Computed properties of Al2AsP (C222)

Al2AsP was derived from Al2AsSb (C222; itself made from AlAs by substitution) by replacing Sb by P.

How was it computed?
r2SCAN: meta-GGA DFT (our DFT code), gave the structure
HSE06: hybrid DFT (VASP), at the r2SCAN geometry

Computing times, on virtual CPUs of a shared AMD EPYC server
Method | k-points | One run
r2SCAN (our DFT code) | 5×5×5 | 80 s on 1 CPU
revTPSS (VASP) | 5×5×5 | not given
TPSSh (VASP) | 3×3×3 | not given
HSE06 (VASP) | 3×3×3 | not given
One run is the wall time to compute the 12-atom cell from scratch, at fixed geometry with those k-points, plus any analysis of its bands, orbitals and charges, which differs between methods.

The formation energy's elemental references include orthorhombic P. For the thermal conductivity, force constants were fitted to randomly displaced supercells, with k-meshes of their own, for the phonons' Boltzmann equation with three-phonon, four-phonon and isotope scattering. The crystal is perfect, ordered and at its 0 K volume, and conduction and scattering by electrons are left out. With r2SCAN or PBEsol, half of about 90 measured crystals came within a fifth and nine in ten within a factor of 2, not counting the softest and most anharmonic, for which no value is given. A random alloy can conduct several times less than an ordered one, and tens of times less if its masses differ widely. A learned potential lacks long-range dipole forces, and is typically 10 to 25% from DFT.

What does the calculation predict?
Band gap (eV): r2SCAN gives 1.76, HSE06 gives 2.10
Formation energy (eV/atom): r2SCAN gives −0.687
Volume per atom (Å³): r2SCAN gives 21.67
Mean lattice thermal conductivity at 300 K (W/(m K)): r2SCAN gives 43.7

In r2SCAN the gap is indirect; the valence edge is mainly As p and P p; the conduction edge is mainly Al p. PBEsol in our DFT code disagrees on the formation energy, giving −0.505 eV/atom. Local-orbital PBEsol in the program SIESTA disagrees on the formation energy, giving −0.511 eV/atom. MN12-L in the program VASP has no result, as it failed a test of convergence.

What is known of its stability?
At 0 K, r2SCAN finds no imaginary vibration at the zone centre.

Where are the atoms?
The crystal is orthorhombic (C222). Its primitive cell in POSCAR format:
Al2AsP
1.0
2.7889 -8.3611 0
2.7889 8.3611 0
0 0 5.5769
Al As P
6 3 3
Direct
0 0.5 0.7371
0.3424 0.1757 0.7524
0.6576 0.8243 0.7524
0.5 0 0.2629
0.8243 0.6576 0.2476
0.1757 0.3424 0.2476
0.1676 0.8324 0
0.8324 0.1676 0
0 0 0.5
0.5 0.5 0
0.6658 0.3342 0.5
0.3342 0.6658 0.5